Relaxed structures: MgCdSi2As4

In MgCdSi2As4, one As atom in 20 was replaced by Sn or Te. All runs used one cell of 40 atoms, in which the atoms and the lattice relaxed.

Sn substituting for As in MgCdSi2As4 (I-4), 1 in 20, relaxed in r2SCAN:
40
Lattice="8.9353 -2.9287 -5.416 -8.9287 3.0064 -5.4474 2.9713 8.8558 5.3666" pbc="T T T"
Cd 2.948 0.04 -8.105
Si -0.02 2.95 -8.047
As -4.502 1.749 -6.787
As 1.437 1.681 -6.674
As -1.509 4.222 -6.735
Mg 0.002 5.951 -5.481
Si 8.922 -2.916 -5.414
Mg 5.986 0.087 -5.438
Si -3 2.963 -5.416
Si 2.968 2.972 -5.426
As -1.762 7.398 -4.185
As 4.208 7.442 -4.165
As 7.657 -1.429 -4.109
As -1.729 1.478 -4.082
As 4.245 1.502 -4.079
As -4.271 4.44 -4.097
As 1.715 4.498 -4.131
Cd -0.036 8.932 -2.865
Cd 6.032 2.967 -2.757
Si -3.007 5.94 -2.785
Si 2.959 5.982 -2.782
Si 2.993 0.046 -2.696
Cd -0.008 3.011 -2.747
As 4.491 4.742 -1.462
As 1.476 7.266 -1.461
As -1.528 4.73 -1.411
As 10.387 4.662 -1.401
As 7.479 7.212 -1.366
As 1.479 1.291 -1.345
As -4.436 7.141 -1.332
Mg 3.189 2.916 -0.156
Si 5.967 5.94 -0.064
Si -0.039 6.026 -0.121
Mg -3.007 8.931 -0.063
Mg 2.949 8.835 0.004
Sn 1.32 4.389 1.291
As 4.721 7.422 1.3
As -1.303 7.481 1.262
Si -0.017 8.881 2.653
Cd 3.132 5.932 2.755

Sn substituting for As in MgCdSi2As4 (I-4), 1 in 20, relaxed in PBEsol:
40
Lattice="8.9065 -2.9129 -5.395 -8.9017 2.9982 -5.4337 2.967 8.8284 5.3436" pbc="T T T"
Cd 2.934 0.039 -8.069
Si -0.016 2.942 -8.031
As -4.487 1.739 -6.772
As 1.431 1.668 -6.652
As -1.507 4.224 -6.723
Mg 0.013 5.942 -5.479
Si 8.887 -2.896 -5.392
Mg 5.974 0.105 -5.414
Si -2.992 2.957 -5.403
Si 2.956 2.966 -5.409
As -1.75 7.376 -4.182
As 4.201 7.435 -4.151
As 7.612 -1.426 -4.082
As -1.715 1.481 -4.069
As 4.237 1.512 -4.055
As -4.276 4.416 -4.078
As 1.697 4.483 -4.117
Cd -0.047 8.905 -2.871
Si -2.998 5.92 -2.784
Si 2.945 5.974 -2.781
Si 2.979 0.058 -2.678
Cd -0.01 3.005 -2.744
Cd 6.019 2.96 -2.747
As 4.492 4.738 -1.477
As 1.459 7.262 -1.47
As 10.372 4.645 -1.412
As -1.513 4.711 -1.415
As 7.462 7.21 -1.363
As 1.461 1.309 -1.338
As -4.422 7.122 -1.33
Mg 3.201 2.912 -0.176
Si 5.957 5.931 -0.067
Si -0.027 6.006 -0.123
Mg -2.997 8.908 -0.066
Mg 2.942 8.798 0.005
Sn 1.337 4.375 1.286
As -1.304 7.449 1.257
As 4.705 7.397 1.305
Si -0.01 8.854 2.638
Cd 3.136 5.907 2.746

Te substituting for As in MgCdSi2As4 (I-4), 1 in 20, relaxed in r2SCAN:
40
Lattice="8.9228 -2.9574 -5.425 -8.9198 3.0057 -5.4462 2.9751 8.929 5.3955" pbc="T T T"
Cd 2.981 -0.013 -8.137
Si -0.071 2.855 -8.031
As -4.49 1.747 -6.787
As -1.489 4.247 -6.759
As 1.493 1.68 -6.721
Mg 0.003 5.983 -5.461
Si 2.976 8.973 -5.47
Mg 5.954 0.061 -5.436
Si -2.993 2.985 -5.432
Si 2.971 2.997 -5.422
As -1.74 7.442 -4.151
As 7.639 -1.466 -4.11
As -1.725 1.5 -4.09
As 4.234 1.504 -4.089
As -4.254 4.472 -4.093
As 1.705 4.507 -4.12
As 4.225 7.465 -4.14
Si -2.992 5.978 -2.767
Si 2.975 5.982 -2.775
Cd -0.045 8.984 -2.812
Si 2.985 0.022 -2.72
Cd 0.007 2.998 -2.736
Cd 5.978 2.981 -2.74
As 1.477 1.257 -1.36
As -1.513 4.734 -1.396
As 4.462 4.737 -1.4
As 1.508 7.301 -1.447
As 10.38 4.72 -1.348
As -4.431 7.196 -1.331
As 7.471 7.234 -1.349
Si -0.079 6.142 -0.172
Mg 3.102 2.897 -0.144
Si 5.962 5.962 -0.041
Mg 2.956 8.936 0.003
Mg -2.978 8.966 -0.041
Te 1.268 4.494 1.338
As -1.281 7.506 1.316
As 4.725 7.489 1.279
Si 0.012 8.955 2.682
Cd 3.174 6.087 2.854

Te substituting for As in MgCdSi2As4 (I-4), 1 in 20, relaxed in PBEsol:
40
Lattice="8.9001 -2.9532 -5.4042 -8.9002 2.9917 -5.4252 2.9701 8.9081 5.3835" pbc="T T T"
Cd 2.97 -0.027 -8.107
Si -0.077 2.847 -8.004
As -4.475 1.732 -6.766
As 1.498 1.667 -6.71
As -1.494 4.247 -6.736
Mg 5.934 0.058 -5.41
Si -2.988 2.975 -5.412
Si 2.962 2.987 -5.4
Mg 0.002 5.965 -5.434
Si 2.967 8.941 -5.44
As 7.605 -1.475 -4.089
As -1.71 1.501 -4.073
As 4.229 1.508 -4.063
As -4.254 4.445 -4.065
As 1.69 4.485 -4.096
As -1.726 7.423 -4.121
As 4.222 7.444 -4.111
Si -2.984 5.954 -2.751
Si 2.965 5.96 -2.758
Cd -0.048 8.95 -2.783
Si 2.973 0.023 -2.707
Cd 0.005 2.989 -2.728
Cd 5.958 2.974 -2.721
As 1.463 1.263 -1.36
As -1.502 4.702 -1.391
As 4.458 4.717 -1.393
As 1.499 7.282 -1.433
As 10.364 4.696 -1.342
As -4.421 7.181 -1.324
As 7.451 7.221 -1.34
Si -0.081 6.114 -0.159
Mg 3.099 2.882 -0.147
Si 5.949 5.946 -0.032
Mg -2.967 8.94 -0.033
Mg 2.95 8.915 0.006
Te 1.277 4.484 1.344
As -1.285 7.476 1.33
As 4.707 7.467 1.284
Si 0.018 8.933 2.679
Cd 3.166 6.068 2.847
